Crystal record: In4AlGaAs3Sb3 (Cm)

This crystal was modelled from In4Al2As3Sb3 (Cm; itself made from InAs by substitution) by replacing 50% of the Al by Ga in an ordered pattern.

GPAW relaxed the cell in PBE, with GPAW's PBE PAW data sets, plane waves to 550 eV, Gaussian smearing of 0.1 eV. A copy was also relaxed with the machine-learned potential PET-MAD-S 1.6.

Computing times, on virtual CPUs of a shared server
Method | k-points | One run
PBE (GPAW) | 7×5×7 | 8 min on 8 CPUs
PET-MAD-S 1.6 | n/a | under 1 s on 1 CPU
One run is the wall time to compute the 12-atom cell from scratch, at fixed geometry with those k-points, plus any analysis of its bands, orbitals and charges, which differs between methods.

The density of states is a broadened average over interpolated bands, and can be 20% or more from the value at the Fermi level itself.

The crystal is monoclinic (Cm). Its primitive cell in POSCAR format:
In4AlGaAs3Sb3
1.0
0 -4.4275 0
-2.5661 0 7.2129
-8.9499 2.2137 -7.2018
Ga Al As In Sb
1 1 3 4 3
Direct
0.1342 0.1292 0.2683
0.287 0.9436 0.574
0.3263 0.6741 0.6526
0.6644 0.3214 0.3289
0.1722 0.8472 0.3445
0.4501 0.7936 0.9001
0.7878 0.463 0.5755
0.9584 0.2845 0.9168
0.6313 0.6357 0.2627
0.0091 0.0017 0.0182
0.5008 0.5086 0.0017
0.8283 0.1472 0.6566

Formation energy (eV/atom): PBE gives −0.186, PET-MAD-S 1.6 gives −0.290
Volume per atom (Å³): PBE gives 30.64, PET-MAD-S 1.6 gives 29.64
Bulk modulus (GPa): PET-MAD-S 1.6 gives 50
Density of states within 0.4 eV of E_F (states/eV per atom): PBE gives 0.07

It has no band gap in PBE.

At 0 K, PET-MAD-S 1.6 finds no imaginary vibration in a supercell of 24 atoms.